Trigonal Ba2PdSe from first principles

The starting structure is a calculated one from the Alexandria database (agm001943090).

Method
We optimised the atoms and lattice with plane-wave r2SCAN in VASP, keeping the symmetry. For comparison we relaxed it with PBEsol (Quantum ESPRESSO).

Computing times, on virtual CPUs of a shared Intel Xeon server
Method | k-points | One run
r2SCAN (VASP) | 7×7×7 | not given
PBEsol (Quantum ESPRESSO) | 7×7×7 | 3.1 min on 1 CPU
MS2 (GPAW) | 7×7×7 | not given
LMBJ (VASP) | 7×7×7 | not given
HSE06 (VASP) | 4×4×4 | not given
r2SCANh (VASP) | 4×4×4 | not given
One run is the wall time to compute the 4-atom cell from scratch, at fixed geometry with those k-points, plus any analysis of its bands, orbitals and charges, which differs between methods.

A mobility here is the drift mobility that phonons alone allow, with no impurities, defects or alloy disorder; a Hall mobility can be 0.6 to 2 times that. It is from the Boltzmann equation at the r2SCAN geometry, with bands fitted to a separate HSE06 run and spin–orbit coupling added. The phonons and couplings are PBEsol's, as the program for them takes no meta-GGA. The phonons are adjusted to match the speeds of sound and zone-centre vibrations of r2SCAN (VASP), and PBEsol's permittivity is lowered by a rule tuned to measured ones. In tests with r2SCAN the mobility was 0.7 to 1.2 times the highest measured one for the purest crystals (Si, Ge, GaAs and InP). Across 33 crystals this ratio was typically 1.3, as it was with PBEsol, and between 0.8 and 5 in four cases out of five. A change of under about 10% can be numerical. For electrons, two kinds of valley lie so close in energy that HSE06's usual error could change the mobility greatly.

Properties
Property | r2SCAN | PBEsol
Band gap (eV) | 1.10 | 0.75
Formation energy (eV/atom) | −1.390 | −1.148
Volume per atom (Å³) | 35.67 | 34.13
Electron mobility at 300 K (mean over directions), in cm²/(V s) | 100 | n/a

In r2SCAN the gap is direct; the conduction edge is mainly Pd p and Ba d. The hybrid r2SCANh in the program VASP disagrees on the band gap, giving 1.46 eV.

Stability
At 0 K, r2SCAN finds no imaginary vibration at the zone centre.

Structure
The crystal is trigonal (R-3m). Its primitive cell in fractional coordinates:
a, b, c = 4.635, 4.635, 8.123 Å; α, β, γ = 106.58°, 90°, 60°
Se 0.5 0 0.5
Pd 0 0 0
Ba 0.2509 0.4982 0.2473
Ba 0.7491 0.5018 0.7527